LaLi2Au3 (P4/mmm)

This crystal was modelled from LaSc2Ag3 (P4/mmm) by replacing Sc by Li, then replacing Ag by Au.

How was it computed?
We optimised the atoms and lattice with plane-wave r2SCAN in our DFT code, keeping the symmetry. For comparison we relaxed it with the hybrid HSE06 (our DFT code), PBEsol (our DFT code) and the machine-learned potential PET-OMat-S.

Computing times, on virtual CPUs of a shared AMD EPYC server
Method | k-points | One run
r2SCAN (our DFT code) | 11×11×4 | 41 s on 1 CPU
r2SCAN (VASP) | 11×11×4 | not given
PBEsol (our DFT code) | 11×11×4 | 22 s on 1 CPU
r2SCAN+SOC (our DFT code) | 11×11×4 | 55 s on 2 CPUs
TASK (VASP) | 11×11×4 | not given
HISS (our DFT code) | 9×9×3 | 31 s on 4 CPUs
HSE06 (our DFT code) | 9×9×3 | 29 s on 4 CPUs
PET-OMat-S | n/a | under 1 s on 1 CPU
One run is the wall time to compute the 6-atom cell from scratch, at fixed geometry with those k-points, plus any analysis of its bands, orbitals and charges, which differs between methods.

HSE06 tends to make a metal's bands too wide and its moments too large, so a GGA is often nearer to measurement. The density of states is a broadened average over interpolated bands, and can be 20% or more from the value at the Fermi level itself.

What does the calculation predict?
Property | r2SCAN | HSE06 | PBEsol | PET-OMat-S
Formation energy (eV/atom) | −0.612 | −0.568 | −0.562 | −0.629
Volume per atom (Å³) | 19.12 | 19.42 | 18.23 | 19.56
Bulk modulus (GPa) | n/a | n/a | 62 | 55
Density of states at E_F (states/eV per atom) | 0.54 | 0.40 | 0.52 | n/a
Highest phonon at Γ (cm⁻¹) | n/a | 355 | 375 | 359

It has no band gap in r2SCAN. It has none in HISS or HSE06 either.

What is known of its stability?
At 0 K, PBEsol finds no imaginary vibration at the zone centre, though PET-OMat-S finds a vibration that is very soft or unstable.

Where are the atoms?
The crystal is tetragonal (P4/mmm). Its primitive cell in POSCAR format:
LaLi2Au3
1.0
3.4097 0 0
0 3.4097 0
0 0 9.8655
Li Au La
2 3 1
Direct
0 0 0.3592
0 0 0.6408
0.5 0.5 0.5
0.5 0.5 0.2144
0.5 0.5 0.7856
0 0 0